Relaxed structures: In3GaP2As2

Biaxial strain was applied to In3GaP2As2 in the (010) plane. Positive strain is tensile. Indices refer to the conventional cell of the ordered crystal (Cm). The atoms and the rest of the lattice relaxed, so that the only stress is the imposed one.

In3GaP2As2 (Cm), relaxed in PBE (VASP):
{"group": "Cm", "cell": {"a": 13.962, "b": 4.205, "c": 7.323, "beta": 99.97}, "sites": [["As", "2a", 0.1874, 0, 0.0443], ["As", "2a", 0.4405, 0.5, 0.3154], ["Ga", "2a", 0.2526, 0, 0.7444], ["In", "2a", 0.0067, 0.5, 0.5138], ["In", "2a", 0.2473, 0.5, 0.2573], ["In", "2a", 0.4936, 0.5, 0.9868], ["P", "2a", 0.195, 0.5, 0.5824], ["P", "2a", 0.4269, 0, 0.8056]]}

In3GaP2As2 (Cm), -1.6% biaxial strain in the (010) plane, relaxed in PBE (VASP):
{"group": "Cm", "cell": {"a": 13.738, "b": 4.251, "c": 7.205, "beta": 99.97}, "sites": [["As", "2a", 0.1878, 0, 0.0457], ["As", "2a", 0.4412, 0.5, 0.317], ["Ga", "2a", 0.2522, 0, 0.7435], ["In", "2a", 0.0065, 0.5, 0.5119], ["In", "2a", 0.2465, 0.5, 0.2559], ["In", "2a", 0.4927, 0.5, 0.9846], ["P", "2a", 0.1958, 0.5, 0.5844], ["P", "2a", 0.4273, 0, 0.807]]}

In3GaP2As2 (Cm), -0.8% biaxial strain in the (010) plane, relaxed in PBE (VASP):
{"group": "Cm", "cell": {"a": 13.85, "b": 4.227, "c": 7.264, "beta": 99.97}, "sites": [["As", "2a", 0.1876, 0, 0.045], ["As", "2a", 0.4408, 0.5, 0.3162], ["Ga", "2a", 0.2524, 0, 0.744], ["In", "2a", 0.0066, 0.5, 0.5129], ["In", "2a", 0.247, 0.5, 0.2566], ["In", "2a", 0.4932, 0.5, 0.9858], ["P", "2a", 0.1954, 0.5, 0.5833], ["P", "2a", 0.4271, 0, 0.8063]]}

In3GaP2As2 (Cm), +0.8% biaxial strain in the (010) plane, relaxed in PBE (VASP):
{"group": "Cm", "cell": {"a": 14.073, "b": 4.184, "c": 7.381, "beta": 99.97}, "sites": [["As", "2a", 0.1872, 0, 0.0437], ["As", "2a", 0.4402, 0.5, 0.3147], ["Ga", "2a", 0.2528, 0, 0.7448], ["In", "2a", 0.0068, 0.5, 0.5147], ["In", "2a", 0.2477, 0.5, 0.2577], ["In", "2a", 0.4939, 0.5, 0.9878], ["P", "2a", 0.1947, 0.5, 0.5815], ["P", "2a", 0.4267, 0, 0.8051]]}

In3GaP2As2 (Cm), +1.6% biaxial strain in the (010) plane, relaxed in PBE (VASP):
{"group": "Cm", "cell": {"a": 14.185, "b": 4.165, "c": 7.44, "beta": 99.97}, "sites": [["As", "2a", 0.187, 0, 0.0432], ["As", "2a", 0.44, 0.5, 0.3141], ["Ga", "2a", 0.2529, 0, 0.7451], ["In", "2a", 0.0068, 0.5, 0.5154], ["In", "2a", 0.248, 0.5, 0.2582], ["In", "2a", 0.4942, 0.5, 0.9887], ["P", "2a", 0.1944, 0.5, 0.5807], ["P", "2a", 0.4266, 0, 0.8046]]}

In3GaP2As2 (Cm), +1.6% biaxial strain in the (010) plane, other dimensions held, relaxed in PBE (VASP):
{"group": "Cm", "cell": {"a": 14.185, "b": 4.205, "c": 7.44, "beta": 99.97}, "sites": [["As", "2a", 0.1871, 0, 0.0439], ["As", "2a", 0.4402, 0.5, 0.3146], ["Ga", "2a", 0.2529, 0, 0.7451], ["In", "2a", 0.0066, 0.5, 0.5146], ["In", "2a", 0.2479, 0.5, 0.2577], ["In", "2a", 0.494, 0.5, 0.988], ["P", "2a", 0.1945, 0.5, 0.5811], ["P", "2a", 0.4268, 0, 0.805]]}
